Relaxed structures: ZrSnS2Se2

In ZrSnS2Se2, a fraction x of the Zr atoms was replaced by Ti. Every composition used one cell of 12 atoms with 2 of these sites, and the atoms and the lattice relaxed.

ZrSnS2Se2 (C2/m), relaxed in r2SCAN+D3(BJ) (VASP):
{"group": "C2/m", "cell": {"a": 13.672, "b": 3.728, "c": 6.568, "beta": 117.26}, "sites": [["S", "4i", 0.1163, 0.5, 0.9504], ["Se", "4i", 0.1316, 0, 0.4669], ["Sn", "2d", 0, 0.5, 0.5], ["Zr", "2a", 0, 0, 0]]}

ZrTiSn2S4Se4 (P-1), relaxed in r2SCAN+D3(BJ) (VASP):
{"group": "P-1", "cell": {"a": 7.07, "b": 7.141, "c": 7.34, "alpha": 104.9, "beta": 105.03, "gamma": 116.83}, "sites": [["S", "2i", 0.2725, 0.0441, 0.8395], ["S", "2i", 0.2727, 0.0434, 0.3187], ["Se", "2i", 0.1962, 0.4547, 0.1629], ["Se", "2i", 0.2026, 0.4702, 0.6682], ["Sn", "1e", 0.5, 0.5, 0], ["Sn", "1h", 0.5, 0.5, 0.5], ["Ti", "1a", 0, 0, 0], ["Zr", "1b", 0, 0, 0.5]]}

ZrTiSn2S4Se4 (P-1), relaxed in rev-vdW-DF2 (VASP) (doubtful: it relaxed to a cell whose proportions differ from the given one's by over 8%):
{"group": "P-1", "cell": {"a": 6.965, "b": 7.037, "c": 7.35, "alpha": 105.15, "beta": 105.26, "gamma": 115.16}, "sites": [["S", "2i", 0.2743, 0.0393, 0.8387], ["S", "2i", 0.2743, 0.0382, 0.3177], ["Se", "2i", 0.1845, 0.453, 0.1596], ["Se", "2i", 0.1909, 0.4701, 0.6653], ["Sn", "1e", 0.5, 0.5, 0], ["Sn", "1h", 0.5, 0.5, 0.5], ["Ti", "1a", 0, 0, 0], ["Zr", "1b", 0, 0, 0.5]]}

TiSnS2Se2 (C2/m), relaxed in r2SCAN+D3(BJ) (VASP):
{"group": "C2/m", "cell": {"a": 13.601, "b": 3.603, "c": 6.402, "beta": 117.66}, "sites": [["S", "4i", 0.1126, 0.5, 0.2631], ["Se", "4i", 0.1315, 0, 0.8052], ["Sn", "2d", 0, 0.5, 0.5], ["Ti", "2a", 0, 0, 0]]}

TiSnS2Se2 (started in C2/m), relaxed in rev-vdW-DF2 (VASP) (doubtful: it relaxed to a cell whose proportions differ from the given one's by over 8%):
{"group": "P-1", "cell": {"a": 3.603, "b": 6.492, "c": 6.895, "alpha": 62.94, "beta": 74.89, "gamma": 90.0}, "sites": [["S", "2i", 0.3844, 0.7368, 0.2315], ["Se", "2i", 0.1367, 0.8158, 0.7261], ["Sn", "1e", 0.5, 0.5, 0], ["Ti", "1a", 0, 0, 0]]}
